Relaxed structures: In9Sn2Bi

One point defect at a time was put into In9Sn2Bi: Sn-on-In antisite (site 2 of 4); In vacancy (site 4 of 4); In interstitial. The perfect cell has 24 atoms. Its lattice was held, and the atoms relaxed.

In9Sn2Bi (P4/mmm), relaxed in PBEsol:
{"group": "P4/mmm", "cell": {"a": 4.84, "c": 13.479}, "sites": [["Bi", "1c", 0.5, 0.5, 0], ["In", "1a", 0, 0, 0], ["In", "2e", 0, 0.5, 0.5], ["In", "2g", 0, 0, 0.3355], ["In", "4i", 0, 0.5, 0.1701], ["Sn", "2h", 0.5, 0.5, 0.3378]]}

A neutral Sn-on-In antisite (site 2 of 4) in In9Sn2Bi (P4/mmm), 24-atom cell, relaxed in PBEsol:
{"group": "Fmmm", "cell": {"a": 9.68, "b": 9.68, "c": 26.958}, "sites": [["Bi", "8c", 0, 0.25, 0.25], ["In", "4b", 0, 0, 0.5], ["In", "8d", 0.25, 0, 0.25], ["In", "8e", 0.25, 0.25, 0], ["In", "8i", 0, 0, 0.1645], ["In", "8i", 0, 0, 0.3353], ["In", "16j", 0.25, 0.25, 0.1647], ["In", "16n", 0.2495, 0, 0.4185], ["Sn", "4a", 0, 0, 0], ["Sn", "16m", 0, 0.2496, 0.4195]]}

A neutral Sn-on-In antisite (site 2 of 4) in In9Sn2Bi (P4/mmm), 24-atom cell, relaxed in r2SCAN:
{"group": "Fmmm", "cell": {"a": 9.806, "b": 9.806, "c": 27.112}, "sites": [["Bi", "8c", 0, 0.25, 0.25], ["In", "4b", 0, 0, 0.5], ["In", "8d", 0.25, 0, 0.25], ["In", "8e", 0.25, 0.25, 0], ["In", "8i", 0, 0, 0.1642], ["In", "8i", 0, 0, 0.3354], ["In", "16j", 0.25, 0.25, 0.1645], ["In", "16n", 0.2499, 0, 0.4187], ["Sn", "4a", 0, 0, 0], ["Sn", "16m", 0, 0.2493, 0.42]]}

A neutral In vacancy (site 4 of 4) in In9Sn2Bi (P4/mmm), 24-atom cell, relaxed in PBEsol:
23
Lattice="-4.84 4.84 0 -4.84 -4.84 0 0 -4.84 13.479" pbc="T T T"
In -4.84 -4.766 0.098
Bi -7.246 -2.42 0.089
Bi -2.434 -2.42 0.089
In -4.84 -0.074 0.098
In -7.26 0 2.29
In -2.42 0 2.29
In -4.84 2.42 2.326
In -4.84 -4.704 4.401
Sn -7.2 -2.42 4.448
Sn -2.48 -2.42 4.448
In -4.84 -0.136 4.401
In -4.84 2.42 6.59
In -7.26 0 6.697
In -2.42 0 6.697
In -4.84 -2.42 6.774
Sn -7.267 -2.42 8.944
Sn -2.413 -2.42 8.944
In -4.84 -4.865 8.967
In -4.84 0.025 8.967
In -4.84 -7.26 11.219
In -7.26 -4.84 11.232
In -2.42 -4.84 11.232
In -4.84 -2.42 11.258

A neutral In interstitial in In9Sn2Bi (P4/mmm), 24-atom cell, relaxed in PBEsol:
25
Lattice="-4.84 4.84 0 -4.84 -4.84 0 0 -4.84 13.479" pbc="T T T"
Bi -2.066 -2.038 0.01
In -5.061 -0.91 0.006
In -4.685 -2.516 2.497
In -2.346 0.022 2.494
In -6.9 0.039 2.66
In -4.849 2.632 2.681
Sn -7.113 -2.393 4.606
In -4.574 0.073 4.629
In -4.695 -4.749 4.685
Sn -2.463 -2.396 4.669
In -9.626 -2.365 6.651
In -7.034 0.048 6.67
In -7.09 -4.829 6.78
In -4.752 -2.312 6.8
In -4.573 -4.763 8.731
Sn -7.3 -2.394 8.723
Sn -2.277 -2.401 8.894
In -4.693 0.092 8.855
In -6.85 -4.78 10.77
In -4.878 -2.245 10.781
In -4.655 -7.301 10.952
In -2.396 -4.852 10.952
In -5.689 -8.782 13.433
In -7.929 -4.976 13.439
Bi -3.73 -3.086 13.47
